Relaxed structures: MgZn7S5Se3

One point defect at a time was put into MgZn7S5Se3: S vacancy (site 2 of 5); Zn vacancy (site 7 of 7); Se vacancy (site 3 of 3). The perfect cell has 32 atoms. Its lattice was held, and the atoms relaxed.

MgZn7S5Se3 (Cm), relaxed in r2SCAN+SOC:
{"group": "Cm", "cell": {"a": 26.416, "b": 3.907, "c": 6.768, "beta": 104.69}, "sites": [["Mg", "2a", 0.122, 0, 0.7771], ["S", "2a", 0.0895, 0.5, 0.5774], ["S", "2a", 0.2196, 0.5, 0.3871], ["S", "2a", 0.3443, 0, 0.3474], ["S", "2a", 0.4668, 0.5, 0.3031], ["S", "2a", 0.4702, 0, 0.7998], ["Se", "2a", 0.0916, 0, 0.101], ["Se", "2a", 0.2212, 0, 0.8909], ["Se", "2a", 0.3466, 0.5, 0.8454], ["Zn", "2a", 0.127, 0.5, 0.3011], ["Zn", "2a", 0.2517, 0.5, 0.7416], ["Zn", "2a", 0.2521, 0, 0.2648], ["Zn", "2a", 0.3749, 0.5, 0.2196], ["Zn", "2a", 0.3789, 0, 0.7017], ["Zn", "2a", 0.4956, 0.5, 0.9994], ["Zn", "2a", 0.4981, 0, 0.4925]]}

A neutral S vacancy (site 2 of 5) in MgZn7S5Se3 (Cm), 32-atom cell, relaxed in r2SCAN:
31
Lattice="0 7.8136 0 1.7241 -3.9068 -6.5432 -13.214 -1.9534 -0.0177" pbc="T T T"
Zn 1.689 -0.026 -6.484
Zn 1.661 3.931 -6.479
Se -9.183 -2.074 -5.718
Se -9.201 2.073 -5.716
Zn -1.947 -0.002 -5.272
Zn -1.943 3.911 -5.155
Zn -5.122 -1.651 -4.992
Zn -5.129 1.654 -4.996
Zn -8.748 0 -4.592
S 0.294 -0.006 -4.569
S 0.311 3.913 -4.528
S -2.958 -1.943 -4.292
S -2.962 1.946 -4.305
Zn -8.278 3.905 -4.182
S -6.38 0.001 -3.987
Zn 0.815 -1.946 -3.279
Zn 0.797 1.945 -3.299
S -10.159 -0.004 -2.725
S -10.165 3.912 -2.661
Zn -6.455 3.905 -2.377
Zn -2.703 2.005 -1.941
Zn -2.676 5.808 -1.921
Zn -6.105 -0.002 -1.638
Mg -9.69 -1.939 -1.361
Mg -9.687 1.94 -1.371
S -0.46 1.958 -1.279
Se -3.998 3.91 -1.188
S -0.431 5.854 -1.239
Se -3.766 -0.001 -1.044
Se -7.198 1.985 -0.79
Se -7.202 5.827 -0.793

A neutral S vacancy (site 2 of 5) in MgZn7S5Se3 (Cm), 32-atom cell, relaxed in PBEsol:
31
Lattice="0 7.7685 0 1.712 -3.8843 -6.5077 -13.1376 -1.9421 -0.0219" pbc="T T T"
Zn 1.677 -0.027 -6.451
Zn 1.648 3.909 -6.447
Se -9.131 -2.073 -5.684
Se -9.15 2.073 -5.68
Zn -1.955 -0.004 -5.24
Zn -1.941 3.888 -5.127
Zn -5.118 1.66 -4.951
Zn -5.115 -1.662 -4.944
Zn -8.692 0.001 -4.577
S 0.282 -0.006 -4.551
S 0.304 3.89 -4.508
S -2.946 -1.935 -4.264
S -2.95 1.935 -4.278
Zn -8.219 3.884 -4.16
S -6.359 0.001 -3.958
Zn 0.807 -1.933 -3.272
Zn 0.785 1.933 -3.289
S -10.108 -0.005 -2.732
S -10.103 3.89 -2.672
Zn -6.385 3.885 -2.359
Zn -2.685 1.994 -1.932
Zn -2.652 5.773 -1.912
Zn -6.073 -0.001 -1.628
Mg -9.632 -1.927 -1.36
Mg -9.628 1.928 -1.374
S -0.454 1.947 -1.274
Se -3.984 3.888 -1.185
S -0.418 5.82 -1.234
Se -3.741 -0.003 -1.04
Se -7.142 1.988 -0.788
Se -7.146 5.781 -0.791

A neutral S vacancy (site 2 of 5) in MgZn7S5Se3 (Cm), 32-atom cell, relaxed in r2SCAN+SOC:
31
Lattice="0 7.8134 0 1.7243 -3.9067 -6.5446 -13.208 -1.9533 -0.0157" pbc="T T T"
Zn 1.689 -0.026 -6.485
Zn 1.661 3.931 -6.481
Se -9.177 -2.073 -5.717
Se -9.195 2.072 -5.716
Zn -1.946 -0.002 -5.272
Zn -1.942 3.911 -5.155
Zn -5.121 -1.652 -4.992
Zn -5.127 1.654 -4.996
Zn -8.743 0 -4.59
S 0.295 -0.006 -4.57
S 0.312 3.913 -4.529
S -2.956 -1.943 -4.292
S -2.961 1.945 -4.305
Zn -8.273 3.905 -4.182
S -6.377 0.001 -3.986
Zn 0.815 -1.946 -3.28
Zn 0.797 1.945 -3.3
S -10.154 -0.005 -2.724
S -10.159 3.911 -2.661
Zn -6.451 3.906 -2.377
Zn -2.702 2.005 -1.941
Zn -2.674 5.808 -1.922
Zn -6.103 -0.001 -1.637
Mg -9.686 -1.939 -1.36
Mg -9.683 1.94 -1.37
S -0.459 1.958 -1.279
Se -3.996 3.91 -1.188
S -0.43 5.854 -1.239
Se -3.764 -0.002 -1.043
Se -7.195 1.986 -0.789
Se -7.198 5.826 -0.792

A neutral Zn vacancy (site 7 of 7) in MgZn7S5Se3 (Cm), 32-atom cell, relaxed in r2SCAN:
31
Lattice="0 7.8136 0 1.7241 -3.9068 -6.5432 -13.214 -1.9534 -0.0177" pbc="T T T"
Zn 1.588 -3.88 -6.497
Zn 1.59 -0.025 -6.496
Se -9.23 -1.938 -5.915
Se -9.232 1.939 -5.917
Zn -1.899 -0.014 -5.085
Zn -1.894 3.919 -5.083
Zn -5.282 -1.957 -4.828
Zn -5.265 1.957 -4.824
Zn -8.681 -3.908 -4.601
S 0.322 -0.031 -4.553
S 0.325 3.936 -4.551
Zn -8.668 0.002 -4.506
S -2.998 -1.956 -4.267
S -2.976 1.954 -4.265
S -6.335 0.002 -4.03
S -6.36 3.904 -4.031
Zn 0.814 -1.953 -3.351
S -10.208 0.001 -2.859
S -10.119 3.907 -2.785
Zn -2.617 1.954 -1.934
Zn -2.652 5.859 -1.949
Zn -6.117 -0.003 -1.711
Zn -6.125 3.91 -1.711
Mg -9.639 -1.887 -1.548
Mg -9.636 1.889 -1.547
S -0.431 5.86 -1.287
S -0.457 1.955 -1.24
Se -3.792 -0.001 -1.014
Se -3.799 3.907 -1.017
Se -7.189 1.952 -0.735
Se -7.193 5.862 -0.731

A neutral Zn vacancy (site 7 of 7) in MgZn7S5Se3 (Cm), 32-atom cell, relaxed in PBEsol:
31
Lattice="0 7.7685 0 1.712 -3.8843 -6.5077 -13.1376 -1.9421 -0.0219" pbc="T T T"
Zn 1.566 -3.85 -6.462
Zn 1.57 -0.031 -6.462
Se -9.183 -1.924 -5.885
Se -9.186 1.925 -5.887
Zn -1.886 -0.013 -5.053
Zn -1.881 3.895 -5.05
Zn -5.252 -1.947 -4.794
Zn -5.235 1.946 -4.79
Zn -8.628 -3.885 -4.581
Zn -8.618 0.003 -4.475
S 0.324 -0.011 -4.517
S 0.328 3.894 -4.514
S -2.98 -1.944 -4.242
S -2.961 1.943 -4.24
S -6.305 0.002 -4.005
S -6.326 3.882 -4.008
Zn 0.799 -1.942 -3.345
S -10.217 0.001 -2.888
S -10.07 3.885 -2.785
Zn -2.587 1.944 -1.924
Zn -2.629 5.824 -1.937
Zn -6.07 -0.004 -1.698
Zn -6.087 3.887 -1.702
Mg -9.586 -1.861 -1.558
Mg -9.583 1.863 -1.557
S -0.428 1.944 -1.254
S -0.418 5.827 -1.279
Se -3.76 0.002 -1.004
Se -3.772 3.882 -1.008
Se -7.146 1.938 -0.726
Se -7.149 5.83 -0.722

A neutral Zn vacancy (site 7 of 7) in MgZn7S5Se3 (Cm), 32-atom cell, relaxed in r2SCAN+SOC:
31
Lattice="0 7.8134 0 1.7243 -3.9067 -6.5446 -13.208 -1.9533 -0.0157" pbc="T T T"
Zn 1.584 -3.879 -6.499
Zn 1.586 -0.027 -6.498
Se -9.225 -1.939 -5.915
Se -9.227 1.939 -5.917
Zn -1.896 -0.013 -5.084
Zn -1.891 3.918 -5.083
Zn -5.279 -1.956 -4.825
Zn -5.262 1.957 -4.822
Zn -8.677 -3.907 -4.602
S 0.325 -0.027 -4.552
S 0.328 3.931 -4.55
Zn -8.666 0.002 -4.51
S -2.994 -1.956 -4.268
S -2.974 1.954 -4.265
S -6.332 0.003 -4.029
S -6.356 3.905 -4.03
Zn 0.811 -1.954 -3.356
S -10.195 0.001 -2.854
S -10.115 3.907 -2.786
Zn -2.616 1.954 -1.936
Zn -2.651 5.858 -1.949
Zn -6.116 -0.002 -1.71
Zn -6.124 3.91 -1.71
Mg -9.635 -1.89 -1.547
Mg -9.633 1.892 -1.546
S -0.43 5.859 -1.287
S -0.455 1.954 -1.242
Se -3.79 0 -1.013
Se -3.797 3.906 -1.015
Se -7.185 1.952 -0.733
Se -7.188 5.862 -0.729

A neutral Se vacancy (site 3 of 3) in MgZn7S5Se3 (Cm), 32-atom cell, relaxed in r2SCAN:
31
Lattice="0 7.8136 0 1.7241 -3.9068 -6.5432 -13.214 -1.9534 -0.0177" pbc="T T T"
Zn 1.617 -0.005 -6.528
Se -9.282 1.963 -5.973
Se -9.224 -1.962 -5.912
Zn -1.951 3.905 -5.228
Zn -5.319 1.943 -4.953
Zn -5.326 -1.941 -4.944
Zn -8.646 -3.932 -4.582
Zn -8.693 0.026 -4.607
Zn -1.971 0.001 -4.492
S 0.315 0.004 -4.473
S 0.303 3.899 -4.548
S -3.036 -2.009 -4.274
S -3.036 2.008 -4.276
S -6.373 0.008 -4.08
S -6.299 3.902 -4.078
Zn 0.794 1.996 -3.221
Zn 0.767 5.815 -3.239
S -10.143 3.895 -2.779
S -10.109 0.012 -2.738
Zn -2.99 2.397 -1.903
Zn -2.989 5.416 -1.901
Zn -5.425 3.908 -1.773
Zn -6.087 0.002 -1.724
Mg -9.493 -1.983 -1.488
Mg -9.484 1.984 -1.464
S -0.638 2.02 -1.295
S -0.636 5.791 -1.292
Se -3.733 0 -1.12
Se -6.989 5.735 -0.856
Se -6.981 2.083 -0.847
Zn -0.218 0.002 -0.048

A neutral Se vacancy (site 3 of 3) in MgZn7S5Se3 (Cm), 32-atom cell, relaxed in PBEsol:
31
Lattice="0 7.7685 0 1.712 -3.8843 -6.5077 -13.1376 -1.9421 -0.0219" pbc="T T T"
Zn 1.601 -0.005 -6.488
Se -9.176 -1.952 -5.877
Se -9.239 1.953 -5.942
Zn -1.949 3.882 -5.202
Zn -5.302 -1.929 -4.918
Zn -5.294 1.931 -4.928
Zn -8.597 -3.912 -4.553
Zn -8.649 0.028 -4.581
Zn -1.965 0.001 -4.477
S 0.292 3.876 -4.523
S 0.312 0.004 -4.447
S -3.027 -2.001 -4.252
S -3.027 2.001 -4.254
S -6.343 0.008 -4.059
S -6.264 3.879 -4.051
Zn 0.78 1.985 -3.201
Zn 0.75 5.78 -3.221
S -10.098 3.872 -2.775
S -10.062 0.012 -2.73
Zn -2.972 2.382 -1.898
Zn -2.969 5.387 -1.895
Zn -5.354 3.885 -1.772
Zn -6.051 0.002 -1.716
Mg -9.426 -1.974 -1.482
Mg -9.416 1.975 -1.457
S -0.642 2.009 -1.287
S -0.639 5.757 -1.284
Se -3.702 0 -1.123
Se -6.922 5.686 -0.855
Se -6.915 2.085 -0.845
Zn -0.227 0.002 -0.048

A neutral Se vacancy (site 3 of 3) in MgZn7S5Se3 (Cm), 32-atom cell, relaxed in r2SCAN+SOC:
31
Lattice="0 7.8134 0 1.7243 -3.9067 -6.5446 -13.208 -1.9533 -0.0157" pbc="T T T"
Zn 1.617 -0.004 -6.53
Se -9.277 1.962 -5.972
Se -9.219 -1.962 -5.912
Zn -1.949 3.905 -5.229
Zn -5.316 1.943 -4.953
Zn -5.323 -1.941 -4.944
Zn -8.642 -3.932 -4.581
Zn -8.689 0.026 -4.605
Zn -1.97 0.001 -4.492
S 0.316 0.004 -4.475
S 0.305 3.899 -4.549
S -3.033 -2.009 -4.273
S -3.034 2.009 -4.276
S -6.369 0.007 -4.08
S -6.295 3.902 -4.077
Zn 0.794 1.996 -3.222
Zn 0.767 5.815 -3.24
S -10.138 3.895 -2.779
S -10.104 0.012 -2.737
Zn -2.989 2.398 -1.902
Zn -2.987 5.415 -1.9
Zn -5.422 3.907 -1.773
Zn -6.084 0.002 -1.723
Mg -9.489 -1.983 -1.486
Mg -9.479 1.984 -1.463
S -0.638 2.02 -1.295
S -0.635 5.791 -1.293
Se -3.731 0 -1.119
Se -6.985 5.734 -0.855
Se -6.977 2.082 -0.845
Zn -0.218 0.002 -0.048
